Crystal record: CsK3V4N8 (P-4m2)

This crystal was derived from CsVN2 (Fd-3m) by replacing 75% of the Cs by K in an ordered pattern.

HSE06: hybrid DFT (VASP), gave the structure
r2SCAN: meta-GGA DFT (VASP), relaxed for itself
MACE-MPA-0: machine-learned potential, relaxed for itself
OFR2: meta-GGA DFT (VASP), relaxed for itself

Computing times, on virtual CPUs of a shared Intel Xeon server
Method | k-points | One run
HSE06 (VASP) | 3×3×2 | 9.5 min on 16 CPUs
r2SCAN (VASP) | 4×4×3 | 4.1 min on 2 CPUs
OFR2 (VASP) | 4×4×3 | 3.3 min on 2 CPUs
mBJ (VASP) | 4×4×3 | 33 min on 1 CPU
DD-PBE0 (VASP) | 3×3×2 | 3 min on 16 CPUs
MACE-MPA-0 | n/a | under 1 s on 1 CPU
One run is the wall time to compute the 16-atom cell from scratch, at fixed geometry with those k-points, plus any analysis of its bands, orbitals and charges, which differs between methods. One run of DD-PBE0 (VASP) leaves out the run for its permittivity. Semilocal runs correct the energies, forces and stresses of HSE06 (VASP) for a coarse k-mesh, and a single run's time leaves them out.

A machine-learned potential finds that this structure, once disturbed, distorts and gains at least 13 meV per atom. OFR2 is an orbital-free form of r2SCAN, made for metals, which takes the density's Laplacian in place of the kinetic energy density. OFR2 typically makes a semiconductor's gap 1.0 eV too narrow. The HSE06 k-mesh is coarse, which can put its gap about 0.05 eV off.

data_CsK3V4N8
_symmetry_space_group_name_H-M 'P-4m2'
_symmetry_Int_Tables_number 115
_cell_length_a 5.799
_cell_length_b 5.799
_cell_length_c 8.198
_cell_angle_alpha 90
_cell_angle_beta 90
_cell_angle_gamma 90
loop_
_atom_site_label
_atom_site_fract_x
_atom_site_fract_y
_atom_site_fract_z
N1 0 0.2508 0.1237
N2 0.251 0.5 0.3738
V1 0 0 0
V2 0.5 0.5 0.5
V3 0 0.5 0.2491
K1 0.5 0 0.2436
Cs1 0 0 0.5
K2 0.5 0.5 0

At 0 K, MACE-MPA-0 finds it unstable, with imaginary vibration at the zone centre (down to 136i cm⁻¹).

Method | Band gap (eV) | Formation energy (eV/atom) | Volume per atom (Å³) | Harmonic-mean electron mass (m_e)
HSE06 | 1.28 | −0.825 | 17.23 | n/a
r2SCAN | 0.77 | −0.955 | 17.50 | 0.254
MACE-MPA-0 | n/a | −0.766 | 17.89 | n/a
OFR2 | 0.61 | −0.935 | 17.43 | 0.227

In HSE06 the gap is nearly direct in this ordered cell; the conduction edge is mainly V d.